Relaxed structures: PdSbTe

Films of PdSbTe with (001) faces were cut to different thicknesses. Each has the bulk's composition, and bare surfaces. The in-plane lattice was held at the bulk's, and all atoms relaxed.

PdSbTe (P213), relaxed in PBE (VASP):
{"group": "P2_13", "cell": {"a": 6.637}, "sites": [["Pd", "4a", 0.0037, 0.0037, 0.0037], ["Sb", "4a", 0.1271, 0.8729, 0.3729], ["Te", "4a", 0.1262, 0.6262, 0.8738]]}

The (001) surface of PdSbTe (P213), 6.6 Å film, relaxed in PBE (VASP):
12
Lattice="6.6373 0 0 0 6.6373 0 0 0 18.0051" pbc="T T F"
Te 5.885 2.491 6.416
Sb 4.48 5.644 6.636
Pd 0.06 0.071 7.524
Pd 3.51 3.37 7.531
Te 2.622 0.85 7.924
Sb 0.881 4.167 8.067
Sb 5.756 0.848 9.938
Te 4.015 4.168 10.082
Pd 3.127 0.052 10.474
Pd 6.577 3.39 10.481
Sb 2.157 2.326 11.369
Te 0.753 5.81 11.59

The (001) surface of PdSbTe (P213), 10.0 Å film, relaxed in PBE (VASP):
18
Lattice="6.6373 0 0 0 6.6373 0 0 0 21.3238" pbc="T T F"
Te 5.695 2.087 6.568
Sb 4.317 5.294 6.621
Pd 3.338 3.017 7.558
Pd 6.562 6.329 7.595
Te 2.494 0.491 8.027
Sb 0.803 3.842 8.049
Sb 5.785 0.852 9.9
Te 4.171 4.171 9.869
Pd 0.002 3.297 10.645
Pd 3.321 0.021 10.679
Sb 2.466 2.467 11.424
Te 0.852 5.785 11.455
Te 5.812 2.827 13.297
Sb 4.122 6.114 13.275
Pd 3.244 3.627 13.729
Pd 0.019 0.301 13.766
Sb 0.999 4.662 14.703
Te 2.376 1.232 14.756

The (001) surface of PdSbTe (P213), 13.3 Å film, relaxed in PBE (VASP):
24
Lattice="6.6373 0 0 0 6.6373 0 0 0 24.6425" pbc="T T F"
Te 5.735 2.312 6.517
Sb 4.293 5.518 6.565
Pd 3.363 3.22 7.518
Pd 6.57 6.52 7.535
Te 2.516 0.699 8.02
Sb 0.818 4.044 8.05
Sb 5.774 0.995 9.862
Te 4.195 4.327 9.869
Pd 0.031 3.438 10.639
Pd 3.333 0.177 10.708
Sb 2.498 2.632 11.479
Te 0.835 5.941 11.514
Te 5.803 2.623 13.128
Sb 4.14 5.951 13.163
Pd 3.304 3.495 13.934
Pd 6.606 0.119 14.004
Te 2.442 1.009 14.774
Sb 0.863 4.314 14.78
Sb 5.819 0.725 16.592
Te 4.121 4.017 16.623
Pd 0.068 3.202 17.108
Pd 3.274 6.539 17.124
Sb 2.345 2.199 18.077
Te 0.902 5.631 18.126
